Ga3Al2N4P (Cm)

The starting structure is that of GaN (F-43m), with 1/5 of the N replaced by P and 2/5 of the Ga replaced by Al in one ordered arrangement.

PBEsol: plane-wave DFT (VASP), gave the structure
HSE06: hybrid DFT (VASP), at the PBEsol geometry
SevenNet-0: machine-learned potential, relaxed for itself
r2SCAN: meta-GGA DFT (VASP), at the PBEsol geometry

Computing times, on virtual CPUs of a shared Intel Xeon server
Method | k-points | One run
PBEsol (VASP) | 11×11×11 | 2.4 min on 8 CPUs
r2SCAN (VASP) | 11×11×11 | 4.6 min on 8 CPUs
HSE06 (VASP) | 6×6×6 | 85 min on 16 CPUs
SevenNet-0 | n/a | under 1 s on 1 CPU
One run is the wall time to compute the 10-atom cell from scratch, at fixed geometry with those k-points, plus any analysis of its bands, orbitals and charges, which differs between methods.

The formation energy's elemental references include orthorhombic P.

Property | Method and value
Band gap (eV) | PBEsol gives 0.33, HSE06 gives 1.32, r2SCAN gives 0.77
Formation energy (eV/atom) | PBEsol gives −0.783, SevenNet-0 gives −0.649
Volume per atom (Å³) | PBEsol gives 12.38, SevenNet-0 gives 12.80
Bulk modulus (GPa) | SevenNet-0 gives 128
Harmonic-mean electron mass (m_e) | PBEsol gives 0.191, r2SCAN gives 0.215
Harmonic-mean hole mass (m_e) | PBEsol gives 0.38, r2SCAN gives 0.39

In PBEsol the gap is indirect; the valence edge is mainly P p and Ga p; the conduction edge is mainly N s and Ga s.

At 0 K, SevenNet-0 finds no imaginary vibration in a supercell of 80 atoms.

data_Ga3Al2N4P
_symmetry_space_group_name_H-M 'Cm'
_symmetry_Int_Tables_number 8
_cell_length_a 10.858
_cell_length_b 3.285
_cell_length_c 8.041
_cell_angle_alpha 90
_cell_angle_beta 120.33
_cell_angle_gamma 90
loop_
_atom_site_label
_atom_site_fract_x
_atom_site_fract_y
_atom_site_fract_z
N1 0.6092 0 0.6789
N2 0.1893 0 0.0363
N3 0.8162 0 0.4651
N4 0.3849 0 0.8172
Al1 0.2029 0 0.8075
Al2 0.4076 0 0.5956
P1 0.9994 0 0.2482
Ga1 0.9874 0 0.9573
Ga2 0.6302 0 0.4501
Ga3 0.7729 0 0.1938

Al has 4 N at 1.92 to 1.94 Å.